Pt3Co5Si8 (Cm)

This crystal was built from Pt3Ni5Si8 (Cm; itself made from NiSi by substitution) by replacing Ni by Co.

PBE: plane-wave DFT, gave the structure
PET-OMat-S: machine-learned potential, relaxed for itself
r2SCAN: meta-GGA DFT, at the PBE geometry

Computing times, on virtual CPUs of a shared Intel Xeon (Granite Rapids) server
Method | k-points | One run
PBE | 5×5×6 | 3.8 min on 2 CPUs
r2SCAN | 5×5×6 | 5 min on 1 CPU
PET-OMat-S | n/a | under 1 s on 1 CPU
One run is the wall time to compute the 16-atom cell from scratch, at fixed geometry with those k-points, plus any analysis of its bands, orbitals and charges, which differs between methods.

The density of states is a broadened average over interpolated bands, and can be 20% or more from the value at the Fermi level itself. The properties listed below are for a state with no moment on Co.

The crystal is monoclinic (Cm). Its primitive cell in extended XYZ format, in Å:
16
Lattice="5.9611 3.3368 0.0277 5.9611 -3.3368 0.0277 -0.0262 0 -5.2714" pbc="T T T"
Si 6.951 -1.57 -4.183
Si 7.762 0 -0.965
Si 4.948 -1.636 -1.728
Si 10.02 0 -3.411
Si 6.951 1.57 -4.183
Si 1.971 0 -1.16
Si 4.948 1.636 -1.728
Si 4.012 0 -3.499
Co 6.213 0 -2.622
Co 8.612 -1.588 -2.577
Co 5.666 0 0.021
Co 0.307 0 -2.671
Co 8.612 1.588 -2.577
Pt 3.258 1.651 -5.242
Pt 11.679 0 0.04
Pt 3.258 -1.651 -5.242

At 0 K, PET-OMat-S finds no imaginary vibration in a supercell of 32 atoms.

Formation energy (eV/atom): PBE gives −0.605, PET-OMat-S gives −0.589
Volume per atom (Å³): PBE gives 13.11, PET-OMat-S gives 13.13
Bulk modulus (GPa): PET-OMat-S gives 183
Density of states within 0.4 eV of E_F (states/eV per atom): PBE gives 0.30, r2SCAN gives 0.24

It has no band gap in PBE.